Tetragonal Rb2NaInF6 from first principles

The starting structure is a calculated one from the Open Quantum Materials Database.

How was it computed?
PBEsol: plane-wave DFT (our DFT code), gave the structure
HSE06: hybrid DFT (VASP), at the PBEsol geometry
HISS+SOC: hybrid DFT (our DFT code), at the PBEsol geometry
TASK: meta-GGA DFT (VASP), at the PBEsol geometry

Computing times, on virtual CPUs of a shared AMD EPYC server
Method | k-points | One run
PBEsol (our DFT code) | 6×6×6 | 31 s on 1 CPU
r2SCAN (our DFT code) | 6×6×6 | 29 s on 1 CPU
TASK (VASP) | 6×6×6 | not given
HISS+SOC (our DFT code) | 3×3×3 | 2.4 min on 2 CPUs
HSE06 (VASP) | 3×3×3 | not given
HSE06+BSE (VASP) | 4×4×4 | not given
One run is the wall time to compute the 10-atom cell from scratch, at fixed geometry with those k-points, plus any analysis of its bands, orbitals and charges, which differs between methods. The time of a method with +BSE in its name includes its semilocal bands and screening, but not the run whose gap it borrows.

HISS is a doubly range-separated hybrid on PBE, with exact exchange only at middle range. TASK is a meta-GGA for band gaps, whose exchange depends strongly on the kinetic energy density, with LDA correlation.

Where are the atoms?
The crystal is tetragonal (I4/m). Its primitive cell in extended XYZ format, in Å:
10
Lattice="-0.0166 6.1437 0 -6.1437 -0.0005 0 3.0802 -3.0716 4.3385" pbc="T T T"
F -1.606 1.602 0
F -4.554 4.541 0
F 0.096 0.096 2.263
F -3.176 2.976 2.076
F -1.466 -1.47 4.203
F -1.614 4.542 0.135
Na 0 0 0
Rb -0.008 3.072 2.169
Rb -3.072 0 2.169
In -3.08 3.072 0

Na has 6 F at 2.27 Å; In has 6 F at 2.08 Å.

What is known of its stability?
At 0 K, PBEsol finds no imaginary vibration at the zone centre. Local-orbital BLYP+D3(BJ) in the program SIESTA and r2SCAN in our DFT code relax the crystal into a higher symmetry, or very nearly so.

What does the calculation predict?
Property | Method and value
Band gap (eV) | PBEsol gives 5.47, HSE06 gives 7.74, HISS+SOC gives 8.90, TASK gives 8.38
Formation energy (eV/atom) | PBEsol gives −2.747
Volume per atom (Å³) | PBEsol gives 16.38
Mean static permittivity | PBEsol gives 9.1
Bulk modulus (GPa) | PBEsol gives 40
Harmonic-mean electron mass (m_e) | PBEsol gives 0.557, TASK gives 0.805
Long-wavelength refractive index | PBEsol gives 1.48
Shear modulus (GPa) | PBEsol gives 19

In PBEsol the gap is direct; the valence edge is mainly F p. Excitons were added by the Bethe-Salpeter equation (HSE06+BSE, in VASP), on PBEsol bands moved rigidly to the gap of HSE06. In tests, such excitons' binding energies lay up to 35% above those of published calculations. The ions are held still. In a polar crystal their screening weakens the real binding, at times severalfold if it is well under 1 eV. The equation's k-mesh and limited bands can put its refractive index 5% off, or 10% near the absorption edge. HSE06's gap is often 1 to 3 eV too narrow in a wide-gap crystal, and about 1 eV in a thin film, which puts the excitons too low by as much, and an index up to 15% too high. In HSE06+BSE, the lowest direct exciton's binding energy is 2.13 eV, the lowest bright exciton's energy is 6.06 eV and the mean refractive index at 589 nm is 1.52. The binding energy counts from the smallest direct gap, and that exciton is dark or weak.